Trigonal Be3CdS2Se2 from first principles

Be3CdS2Se2 was derived from Be3ZnS2Se2 (R3m; itself made from Be3ZnS4 by substitution) by replacing Zn by Cd.

PBEsol: plane-wave DFT (VASP), gave the structure
PET-OMat-S: machine-learned potential, relaxed for itself

Computing times, on virtual CPUs of a shared server
Method | k-points | One run
PBEsol (VASP) | 11×11×11 | 2.7 min on 2 CPUs
PET-OMat-S | n/a | under 1 s on 1 CPU
One run is the wall time to compute the 8-atom cell from scratch, at fixed geometry with those k-points, plus any analysis of its bands, orbitals and charges, which differs between methods.

The formation energy's elemental references include the S8 molecule.

{"space_group": "R3m (No. 160, hexagonal axes)", "abc_angstrom": [3.653, 3.653, 37.138], "angles": [90, 90, 120], "sites": [["Be", "3a", 0, 0, 0.2397], ["Be", "3a", 0, 0, 0.4996], ["Be", "3a", 0, 0, 0.76], ["S", "3a", 0, 0, 0.1837], ["S", "3a", 0, 0, 0.4436], ["Cd", "3a", 0, 0, 0.9959], ["Se", "3a", 0, 0, 0.9265], ["Se", "3a", 0, 0, 0.701]]}

Cd has 4 Se at 2.55 to 2.58 Å.

Property | Method and value
Band gap (eV) | PBEsol gives 1.00
Formation energy (eV/atom) | PBEsol gives −0.746, PET-OMat-S gives −0.746
Volume per atom (Å³) | PBEsol gives 17.89, PET-OMat-S gives 18.44
Bulk modulus (GPa) | PET-OMat-S gives 66
Harmonic-mean electron mass (m_e) | PBEsol gives 0.380
Harmonic-mean hole mass (m_e) | PBEsol gives 0.47

In PBEsol the gap is indirect; the valence edge is mainly Se p.

At 0 K, PET-OMat-S finds no imaginary vibration in a supercell of 32 atoms.